Relaxed structures: Hf6In2N

In Hf6In2N, a fraction x of the In atoms was replaced by Ga. Every composition used one cell of 9 atoms with 2 of these sites, and the atoms and the lattice relaxed.

Hf6In2N (P-3m1), relaxed in PBEsol (VASP):
{"group": "P-3m1", "cell": {"a": 6.224, "c": 5.087}, "sites": [["Hf", "6i", 0.1663, 0.3325, 0.2551], ["In", "2d", "1/3", "2/3", 0.7546], ["N", "1a", 0, 0, 0]]}

Hf6In2N (P-3m1), relaxed in rVV10 (our DFT code):
{"group": "P-3m1", "cell": {"a": 6.329, "c": 5.179}, "sites": [["Hf", "6i", 0.1668, 0.3335, 0.2569], ["In", "2d", "1/3", "2/3", 0.756], ["N", "1a", 0, 0, 0]]}

Hf6In2N (P-3m1), relaxed in r2SCAN+D3(BJ) (our DFT code):
{"group": "P-3m1", "cell": {"a": 6.255, "c": 5.112}, "sites": [["Hf", "6i", 0.1666, 0.3333, 0.2558], ["In", "2d", "1/3", "2/3", 0.7548], ["N", "1a", 0, 0, 0]]}

Hf6In2N (P-3m1), relaxed in mBEEF (VASP):
{"group": "P-3m1", "cell": {"a": 6.223, "c": 5.09}, "sites": [["Hf", "6i", 0.1659, 0.3318, 0.2565], ["In", "2d", "1/3", "2/3", 0.7574], ["N", "1a", 0, 0, 0]]}

Hf6InGaN (P3m1), relaxed in PBEsol (VASP):
{"group": "P3m1", "cell": {"a": 6.153, "c": 5.036}, "sites": [["Ga", "1b", "1/3", "2/3", 0.7531], ["Hf", "3d", 0.1689, 0.3377, 0.2556], ["Hf", "3d", 0.3338, 0.1669, 0.7445], ["In", "1c", "2/3", "1/3", 0.2449], ["N", "1a", 0, 0, 0.0017]]}

Hf6InGaN (P3m1), relaxed in rVV10 (our DFT code):
{"group": "P3m1", "cell": {"a": 6.26, "c": 5.126}, "sites": [["Ga", "1b", "1/3", "2/3", 0.7541], ["Hf", "3d", 0.1692, 0.3384, 0.2573], ["Hf", "3d", 0.3346, 0.1673, 0.743], ["In", "1c", "2/3", "1/3", 0.2437], ["N", "1a", 0, 0, 0.0014]]}

Hf6InGaN (P3m1), relaxed in r2SCAN+D3(BJ) (our DFT code):
{"group": "P3m1", "cell": {"a": 6.181, "c": 5.06}, "sites": [["Ga", "1b", "1/3", "2/3", 0.7533], ["Hf", "3d", 0.1692, 0.3383, 0.2561], ["Hf", "3d", 0.3346, 0.1673, 0.7441], ["In", "1c", "2/3", "1/3", 0.245], ["N", "1a", 0, 0, 0.0011]]}

Hf6InGaN (P3m1), relaxed in mBEEF (VASP):
{"group": "P3m1", "cell": {"a": 6.154, "c": 5.046}, "sites": [["Ga", "1b", "1/3", "2/3", 0.7839], ["Hf", "3d", 0.1682, 0.3365, 0.2544], ["Hf", "3d", 0.3332, 0.1666, 0.739], ["In", "1c", "2/3", "1/3", 0.2379], ["N", "1a", 0, 0, 0.9978]]}

Hf6Ga2N (P-3m1), relaxed in PBEsol (VASP):
{"group": "P-3m1", "cell": {"a": 6.08, "c": 4.975}, "sites": [["Ga", "2d", "1/3", "2/3", 0.7538], ["Hf", "6i", 0.1695, 0.3389, 0.256], ["N", "1a", 0, 0, 0]]}

Hf6Ga2N (P-3m1), relaxed in rVV10 (our DFT code):
{"group": "P-3m1", "cell": {"a": 6.187, "c": 5.063}, "sites": [["Ga", "2d", "1/3", "2/3", 0.7545], ["Hf", "6i", 0.1698, 0.3395, 0.2573], ["N", "1a", 0, 0, 0]]}

Hf6Ga2N (P-3m1), relaxed in r2SCAN+D3(BJ) (our DFT code):
{"group": "P-3m1", "cell": {"a": 6.105, "c": 4.996}, "sites": [["Ga", "2d", "1/3", "2/3", 0.7536], ["Hf", "6i", 0.1698, 0.3396, 0.2562], ["N", "1a", 0, 0, 0]]}

Hf6Ga2N (P-3m1), relaxed in TM (VASP):
{"group": "P-3m1", "cell": {"a": 6.1, "c": 4.984}, "sites": [["Ga", "2d", "1/3", "2/3", 0.7545], ["Hf", "6i", 0.1697, 0.3394, 0.2555], ["N", "1a", 0, 0, 0]]}
